Computed properties of In3GaAl4Sb3As5 (Pm)

In3GaAl4Sb3As5 was derived from In3GaAl4Sb8 (Pm; itself made from InSb by substitution) by replacing 62.5% of the Sb by As in an ordered pattern.

HSE06: hybrid DFT (VASP), gave the structure
r2SCAN: meta-GGA DFT (VASP), relaxed for itself

Computing times, on virtual CPUs of a shared Intel Xeon server
Method | k-points | One run
HSE06 (VASP) | 2×4×2 | not given
r2SCAN (VASP) | 3×5×2 | not given
rSCAN (GPAW) | 3×5×2 | 19 min on 4 CPUs
r2SCAN50 (VASP) | 2×3×1 | not given
G0W0@r2SCAN (VASP) | 2×4×1 | not given
evGW0@r2SCAN (VASP) | 2×3×1 | not given
One run is the wall time to compute the 16-atom cell from scratch, at fixed geometry with those k-points, plus any analysis of its bands, orbitals and charges, which differs between methods. Semilocal runs correct the energies, forces and stresses of HSE06 (VASP) for a coarse k-mesh, and a single run's time leaves them out.

Spin-orbit coupling is left out of the properties listed below, though the crystal holds Sb. The HSE06 k-mesh is coarse, which can put its gap about 0.05 eV off.

The crystal is monoclinic (Pm). Its primitive cell in extended XYZ format, in Å:
16
Lattice="7.3652 0 0.0104 0 4.2557 0 -2.4356 0 13.8737" pbc="T T T"
Al 0.099 0 0.086
Al 0.071 0 10.505
Al 1.148 2.128 13.833
Al 6.159 2.128 6.82
Ga 5.02 0 3.511
In 2.457 0 6.911
In 1.141 2.128 3.49
In 3.63 2.128 10.368
As -0.06 0 2.556
As 5.023 0 6.025
As 2.344 0 9.559
As 0.013 0 13.035
As 1.138 2.128 6.088
Sb 3.762 2.128 2.61
Sb -1.115 2.128 9.473
Sb 3.709 2.128 13.134

Band gap (eV): HSE06 gives 0.99, r2SCAN gives 0.69
Formation energy (eV/atom): HSE06 gives −0.379, r2SCAN gives −0.372
Volume per atom (Å³): HSE06 gives 27.19, r2SCAN gives 27.25

In HSE06 the gap is direct; the valence edge is mainly Sb p and As p. The self-consistent evGW0@r2SCAN in the program VASP gives a band gap of 1.05 eV. r2SCAN50 typically makes a semiconductor's gap 2.2 eV too wide. The hybrid r2SCAN50 in the program VASP disagrees on the band gap, giving 3.14 eV. vdW-DF2 typically makes a semiconductor's gap 1.0 eV too narrow. VdW-DF2 in the program VASP disagrees on the band gap, giving 0.00 eV.

At 0 K, the machine-learned potential MACE-MPA-0 finds no imaginary vibration in a supercell of 32 atoms. Its HSE06 energy of mixing from In3GaAl4Sb8 and In3GaAl4As8 in the Pm structure is +21 meV/atom.